Tetragonal Mn2FeCoO4 from first principles

Mn2FeCoO4 was derived from Mn2FeCoN4 (I-4) by replacing N by O.

Method
The geometry is from PBEsol (our DFT code, 420 eV cutoff) under symmetry constraints. Single-point runs followed with r2SCAN (VASP), the hybrid HSE06 (our DFT code) and BEEF-vdW (VASP).

Computing times, on virtual CPUs of a shared AMD EPYC server
Method | k-points | One run
PBEsol (our DFT code) | 12×12×12 | 2 min on 2 CPUs
BEEF-vdW (VASP) | 12×12×12 | not given
r2SCAN (VASP) | 12×12×12 | not given
HSE06 (our DFT code) | 10×10×10 | 2.8 min on 16 CPUs
PBEsol+DMFT (w2dynamics) | 10×10×10 | not given
One run is the wall time to compute the 8-atom cell from scratch, at fixed geometry with those k-points, plus any analysis of its bands, orbitals and charges, which differs between methods. DMFT's k-points and times are for primitive cells, which can have fewer atoms, and one run covers its bands and all the iterations of its loop.

PBEsol often misses the gap of magnetic compounds like this one. The formation energy's elemental references include antiferromagnetic fcc Mn. BEEF-vdW is a GGA with nonlocal correlation for dispersion forces, fitted with surface chemistry in mind. The density of states is a broadened average over interpolated bands, and can be 20% or more from the value at the Fermi level itself. Bulk Mn2FeCoO4 was computed with parallel spins. At its relaxed geometry under PBEsol, the lower of two antiparallel starts ends about 350 meV per magnetic atom lower, so the moment, gap and stability given are not the ground state's.

Structure
The crystal is tetragonal, I-4 (No. 82), with a = 4.513 Å, c = 9.148 Å. Its sites are O 8g (0.243, 0.250, 0.126); Mn 2b (0, 0, 1/2), 2d (1/2, 0, 1/4); Fe 2c (0, 1/2, 1/4); Co 2a (0, 0, 0).

Properties
Property | Method and value
Formation energy (eV/atom) | PBEsol gives −0.904
Spin moment per atom (μB) | PBEsol gives 1.84, r2SCAN gives 2.10, HSE06 gives 2.13, BEEF-vdW gives 1.92
Volume per atom (Å³) | PBEsol gives 11.64
Density of states at E_F (states/eV per atom) | PBEsol gives 0.95, r2SCAN gives 0.47, BEEF-vdW gives 0.80

It has no band gap in PBEsol, and the states at the Fermi level are mainly Co d, Mn d and Fe d. Dynamical mean-field theory (PBEsol+DMFT in w2dynamics; U = 8.1 eV and J = 0.88 eV on Co d; U = 7.2 eV and J = 0.82 eV on Fe d; U = 6.8 eV and J = 0.76 eV on Mn d; a static U of 8 eV on O p) describes the paramagnet at 600 K. Such results depend on U and J, and a gap is typically 0.6 eV off. The paramagnet is an insulator, whose gap is set by a wide band with few states. It has a gap of about 1.4 eV and unscreened d moments of up to 4.8 μB.